Relaxed structures: BN

A uniaxial stress strained BN along [0001]. Positive strain is tensile. The atoms and the rest of the lattice relaxed, so that the only stress is the imposed one.

BN (P63mc), -1% uniaxial strain along [0001], relaxed in PBEsol (VASP):
{"group": "P6_3mc", "cell": {"a": 2.544, "c": 4.163}, "sites": [["B", "2b", "1/3", "2/3", 0.4998], ["N", "2b", "1/3", "2/3", 0.1252]]}

BN (P63mc), +1% uniaxial strain along [0001], relaxed in PBEsol (VASP):
{"group": "P6_3mc", "cell": {"a": 2.541, "c": 4.247}, "sites": [["B", "2b", "1/3", "2/3", 0.4997], ["N", "2b", "1/3", "2/3", 0.1253]]}

BN (P63mc), +2% uniaxial strain along [0001], relaxed in PBEsol (VASP):
{"group": "P6_3mc", "cell": {"a": 2.54, "c": 4.289}, "sites": [["B", "2b", "1/3", "2/3", 0.4998], ["N", "2b", "1/3", "2/3", 0.1252]]}

BN (P63mc), +2% uniaxial strain along [0001], other dimensions held, relaxed in PBEsol (VASP):
{"group": "P6_3mc", "cell": {"a": 2.542, "c": 4.289}, "sites": [["B", "2b", "1/3", "2/3", 0.4998], ["N", "2b", "1/3", "2/3", 0.1252]]}
